Relaxed structures: K4BePAs

Shear strain was applied to K4BePAs between [1-100] and [0001]. The strain is the decrease of the right angle between them, in hundredths of a radian. Only the atoms relaxed in the strained cells.

K4BePAs (R3m), relaxed in PBE (VASP):
{"group": "R3m", "cell": {"a": 5.663, "c": 25.669}, "sites": [["As", "3a", 0, 0, 0.9205], ["Be", "3a", 0, 0, 0.0022], ["K", "3a", 0, 0, 0.2073], ["K", "3a", 0, 0, 0.3771], ["K", "3a", 0, 0, 0.6233], ["K", "3a", 0, 0, 0.7898], ["P", "3a", 0, 0, 0.0797]]}

K4BePAs (R3m), +1.12% shear strain between [1-100] and [0001], relaxed in PBE (VASP):
{"group": "Cm", "cell": {"a": 9.809, "b": 5.663, "c": 9.126, "beta": 110.35}, "sites": [["As", "2a", 0.4192, 0.5, 0.7616], ["Be", "2a", 0.0022, 0, 0.0066], ["K", "2a", 0.1221, 0.5, 0.8701], ["K", "2a", 0.207, 0, 0.622], ["K", "2a", 0.2903, 0.5, 0.3695], ["K", "2a", 0.378, 0, 0.1311], ["P", "2a", 0.0811, 0, 0.2391]]}

K4BePAs (R3m), +2.25% shear strain between [1-100] and [0001], relaxed in PBE (VASP):
{"group": "Cm", "cell": {"a": 9.809, "b": 5.663, "c": 9.091, "beta": 109.78}, "sites": [["As", "2a", 0.418, 0.5, 0.7617], ["Be", "2a", 0.0023, 0, 0.0066], ["K", "2a", 0.121, 0.5, 0.8701], ["K", "2a", 0.2067, 0, 0.622], ["K", "2a", 0.2907, 0.5, 0.3695], ["K", "2a", 0.379, 0, 0.1311], ["P", "2a", 0.0823, 0, 0.239]]}

K4BePAs (R3m), +3.38% shear strain between [1-100] and [0001], relaxed in PBE (VASP):
{"group": "Cm", "cell": {"a": 9.81, "b": 5.663, "c": 9.057, "beta": 109.21}, "sites": [["As", "2a", 0.417, 0.5, 0.7618], ["Be", "2a", 0.0023, 0, 0.0066], ["K", "2a", 0.1199, 0.5, 0.8701], ["K", "2a", 0.2064, 0, 0.6221], ["K", "2a", 0.2911, 0.5, 0.3694], ["K", "2a", 0.3798, 0, 0.1311], ["P", "2a", 0.0835, 0, 0.2389]]}
